Computed properties of ZnCo2F6 (R-3)

This crystal was derived from MgMn2F6 (R-3) by replacing Mn by Co, then replacing Mg by Zn. Relaxed with PBEsol (GPAW) in place of PBEsol (our DFT code), this cell has proportions that differ by 7%, so its geometry is uncertain.

The geometry is from PBEsol (our DFT code, 420 eV cutoff) under symmetry constraints. Single-point runs followed with PBEsol+U (VASP; U = 5 eV on Co d, U = 7.5 eV on Zn d). Values from the hybrid HSE06 (VASP) follow a separate relaxation.

Computing times, on virtual CPUs of a shared AMD EPYC server
Method | k-points | One run
PBEsol (our DFT code) | 6×6×6 | 38 s on 1 CPU
PBEsol+U (VASP) | 6×6×6 | not given
r2SCAN (our DFT code) | 6×6×6 | 34 s on 1 CPU
TASK (VASP) | 6×6×6 | not given
r2SCANh (our DFT code) | 3×3×3 | 55 s on 1 CPU
HSE06 (VASP) | 3×3×3 | not given
PBEsol+DMFT (w2dynamics) | 8×8×8 | not given
One run is the wall time to compute the 9-atom cell from scratch, at fixed geometry with those k-points, plus any analysis of its bands, orbitals and charges, which differs between methods. Semilocal runs correct the energies, forces and stresses of r2SCANh (our DFT code) and HSE06 (VASP) for a coarse k-mesh, and a single run's time leaves them out. DMFT's k-points and times are for primitive cells, which can have fewer atoms, and one run covers its bands and all the iterations of its loop.

The HSE06 k-mesh is coarse, which can put its gap about 0.1 eV off. Bulk ZnCo2F6 was computed with parallel spins. At its relaxed geometry under PBEsol, the lower of two antiparallel starts ends within 15 meV per magnetic atom, so the true order is left open.

Trigonal, R-3 (No. 148, hexagonal axes), with a = 5.128 Å, c = 15.188 Å
F 18f (0.3639, 0.0418, 0.2440)
Zn 3a (0, 0, 0)
Co 6c (0, 0, 0.1857)

Zn has 6 F at 2.04 Å; Co has 6 F at 1.98 to 2.11 Å.

At 0 K, PBEsol finds no imaginary vibration at the zone centre.

Property | PBEsol | HSE06 | PBEsol+U
Band gap (eV) | 0.16 | 4.85 | 4.01
Formation energy (eV/atom) | −1.735 | −2.453 | n/a
Spin moment per atom (μB) | 0.67 | 0.67 | 0.67
Volume per atom (Å³) | 12.81 | 13.81 | n/a
Bulk modulus (GPa) | 34 | n/a | n/a
Harmonic-mean electron mass (m_e) | n/a | 0.535 | n/a

The PBEsol gap is so narrow that the bands may be crossed or inverted. In GPAW, PBEsol gives a band gap of 0.00 eV and a volume per atom of 12.31 Å³. Local-orbital LDA in the program CP2K has no result, as it didn't converge within the allowed steps. Dynamical mean-field theory (PBEsol+DMFT in w2dynamics; U = 8.1 eV and J = 0.88 eV on Co d; a static U of 12 eV on F p) describes the paramagnet at 600 K. Such results depend on U and J, and a gap is typically 0.6 eV off. The paramagnet is an insulator, whose states are 95% Co d just below the gap and 90% just above. It has a gap of about 5.5 eV and unscreened d moments of up to 2.9 μB.